Relaxed structures: Cd4Hg2Se3Te3

In Cd4Hg2Se3Te3, one Hg atom in 6 (next to 1 Se and 3 Te) was replaced by Ag, Sb or Au. All runs used one cell of 36 atoms, in which the atoms and the lattice relaxed.

Ag substituting for Hg (next to 1 Se and 3 Te) in Cd4Hg2Se3Te3 (P3m1), 1 in 6, spin-polarized, relaxed in r2SCAN:
{"group": "P31m", "cell": {"a": 7.738, "c": 22.032}, "sites": [["Ag", "1a", 0, 0, 0.3539], ["Cd", "1a", 0, 0, 0.8178], ["Cd", "2b", "1/3", "2/3", 0.8173], ["Cd", "3c", 0, 0.3321, 0.5041], ["Cd", "3c", 0, 0.3339, 0.9953], ["Cd", "3c", 0, 0.668, 0.6606], ["Hg", "2b", "1/3", "2/3", 0.346], ["Hg", "3c", 0, 0.6621, 0.1753], ["Se", "1a", 0, 0, 0.4714], ["Se", "2b", "1/3", "2/3", 0.4682], ["Se", "3c", 0, 0.3348, 0.6256], ["Se", "3c", 0, 0.667, 0.782], ["Te", "1a", 0, 0, 0.947], ["Te", "2b", "1/3", "2/3", 0.9465], ["Te", "3c", 0, 0.331, 0.1236], ["Te", "3c", 0, 0.6788, 0.3013]]}

Ag substituting for Hg (next to 1 Se and 3 Te) in Cd4Hg2Se3Te3 (P3m1), 1 in 6, spin-polarized, relaxed in PBEsol:
{"group": "P31m", "cell": {"a": 7.668, "c": 21.81}, "sites": [["Ag", "1a", 0, 0, 0.3536], ["Cd", "1a", 0, 0, 0.8181], ["Cd", "2b", "1/3", "2/3", 0.8176], ["Cd", "3c", 0, 0.3323, 0.5039], ["Cd", "3c", 0, 0.3339, 0.9956], ["Cd", "3c", 0, 0.6678, 0.6607], ["Hg", "2b", "1/3", "2/3", 0.3456], ["Hg", "3c", 0, 0.663, 0.1752], ["Se", "1a", 0, 0, 0.4706], ["Se", "2b", "1/3", "2/3", 0.4679], ["Se", "3c", 0, 0.3346, 0.6256], ["Se", "3c", 0, 0.667, 0.7822], ["Te", "1a", 0, 0, 0.9472], ["Te", "2b", "1/3", "2/3", 0.9467], ["Te", "3c", 0, 0.3314, 0.1237], ["Te", "3c", 0, 0.6801, 0.3014]]}

Sb substituting for Hg (next to 1 Se and 3 Te) in Cd4Hg2Se3Te3 (P3m1), 1 in 6, relaxed in r2SCAN:
{"group": "P31m", "cell": {"a": 7.776, "c": 22.424}, "sites": [["Cd", "1a", 0, 0, 0.8182], ["Cd", "2b", "1/3", "2/3", 0.8173], ["Cd", "3c", 0, 0.3338, 0.9916], ["Cd", "3c", 0, 0.3351, 0.5116], ["Cd", "3c", 0, 0.6697, 0.6644], ["Hg", "2b", "1/3", "2/3", 0.3536], ["Hg", "3c", 0, 0.6745, 0.1655], ["Sb", "1a", 0, 0, 0.3479], ["Se", "1a", 0, 0, 0.4846], ["Se", "2b", "1/3", "2/3", 0.4729], ["Se", "3c", 0, 0.3369, 0.6303], ["Se", "3c", 0, 0.6675, 0.7835], ["Te", "1a", 0, 0, 0.9456], ["Te", "2b", "1/3", "2/3", 0.9447], ["Te", "3c", 0, 0.3386, 0.1185], ["Te", "3c", 0, 0.6621, 0.2936]]}

Sb substituting for Hg (next to 1 Se and 3 Te) in Cd4Hg2Se3Te3 (P3m1), 1 in 6, relaxed in PBEsol:
{"group": "P31m", "cell": {"a": 7.711, "c": 22.158}, "sites": [["Cd", "1a", 0, 0, 0.8184], ["Cd", "2b", "1/3", "2/3", 0.8175], ["Cd", "3c", 0, 0.3337, 0.992], ["Cd", "3c", 0, 0.3374, 0.5108], ["Cd", "3c", 0, 0.6693, 0.6641], ["Hg", "2b", "1/3", "2/3", 0.352], ["Hg", "3c", 0, 0.6739, 0.166], ["Sb", "1a", 0, 0, 0.3506], ["Se", "1a", 0, 0, 0.4845], ["Se", "2b", "1/3", "2/3", 0.4719], ["Se", "3c", 0, 0.3366, 0.6298], ["Se", "3c", 0, 0.6675, 0.7836], ["Te", "1a", 0, 0, 0.9459], ["Te", "2b", "1/3", "2/3", 0.9451], ["Te", "3c", 0, 0.3386, 0.1188], ["Te", "3c", 0, 0.6611, 0.294]]}

Au substituting for Hg (next to 1 Se and 3 Te) in Cd4Hg2Se3Te3 (P3m1), 1 in 6, spin-polarized, relaxed in r2SCAN:
{"group": "P31m", "cell": {"a": 7.74, "c": 21.998}, "sites": [["Au", "1a", 0, 0, 0.3531], ["Cd", "1a", 0, 0, 0.818], ["Cd", "2b", "1/3", "2/3", 0.8174], ["Cd", "3c", 0, 0.3329, 0.5037], ["Cd", "3c", 0, 0.334, 0.9956], ["Cd", "3c", 0, 0.6674, 0.6606], ["Hg", "2b", "1/3", "2/3", 0.3456], ["Hg", "3c", 0, 0.6638, 0.1753], ["Se", "1a", 0, 0, 0.4698], ["Se", "2b", "1/3", "2/3", 0.4681], ["Se", "3c", 0, 0.3341, 0.6253], ["Se", "3c", 0, 0.667, 0.7819], ["Te", "1a", 0, 0, 0.9473], ["Te", "2b", "1/3", "2/3", 0.9468], ["Te", "3c", 0, 0.3321, 0.1241], ["Te", "3c", 0, 0.6821, 0.3021]]}

Au substituting for Hg (next to 1 Se and 3 Te) in Cd4Hg2Se3Te3 (P3m1), 1 in 6, spin-polarized, relaxed in PBEsol:
{"group": "P31m", "cell": {"a": 7.673, "c": 21.814}, "sites": [["Au", "1a", 0, 0, 0.3523], ["Cd", "1a", 0, 0, 0.8179], ["Cd", "2b", "1/3", "2/3", 0.8174], ["Cd", "3c", 0, 0.3324, 0.504], ["Cd", "3c", 0, 0.334, 0.9955], ["Cd", "3c", 0, 0.6673, 0.6608], ["Hg", "2b", "1/3", "2/3", 0.3463], ["Hg", "3c", 0, 0.6643, 0.1749], ["Se", "1a", 0, 0, 0.4687], ["Se", "2b", "1/3", "2/3", 0.4683], ["Se", "3c", 0, 0.3339, 0.6254], ["Se", "3c", 0, 0.6669, 0.7823], ["Te", "1a", 0, 0, 0.9474], ["Te", "2b", "1/3", "2/3", 0.9469], ["Te", "3c", 0, 0.3322, 0.1239], ["Te", "3c", 0, 0.6818, 0.3017]]}
